Trigonal Pd5PbSi from first principles

Pd5PbSi was built from Pd5PbGe (R3m; itself made from Cu5Ge2 by substitution) by replacing Ge by Si.

How was it computed?
Structure relaxed by PBE in the program VASP. Relaxed separately: the machine-learned potential SevenNet-l3i5.

Computing times, on virtual CPUs of a shared server
Method | k-points | One run
PBE (VASP) | 10×10×10 | 3.7 min on 1 CPU
SevenNet-l3i5 | n/a | under 1 s on 1 CPU
One run is the wall time to compute the 7-atom cell from scratch, at fixed geometry with those k-points, plus any analysis of its bands, orbitals and charges, which differs between methods.

An atom moved by 1.6 Å as the cell relaxed, so its bonds may not be those that it was built with. A machine-learned potential finds that this structure, once disturbed, distorts and gains at least 69 meV per atom. The density of states is a broadened average over interpolated bands, and can be 20% or more from the value at the Fermi level itself.

Where are the atoms?
The crystal is trigonal (R3m). Its primitive cell in POSCAR format:
Pd5PbSi
1.0
-4.3526 0 0
2.1763 -3.7694 0
2.1763 1.2565 7.329
Si Pd Pb
1 5 1
Direct
0.0275 0.0138 0.0413
0.5369 0.2684 0.8053
0.3289 0.6645 0.9934
0.2461 0.123 0.3691
0.8005 0.9003 0.7008
0.7795 0.3897 0.1692
0.0306 0.5153 0.5459

What is known of its stability?
At 0 K, SevenNet-l3i5 finds it unstable against strain.

What does the calculation predict?
Formation energy (eV/atom): PBE gives −0.302, SevenNet-l3i5 gives −0.321
Volume per atom (Å³): PBE gives 17.18, SevenNet-l3i5 gives 17.03
Density of states at E_F (states/eV per atom): PBE gives 0.51

It has no band gap in PBE, and the states at the Fermi level are mainly Pd d.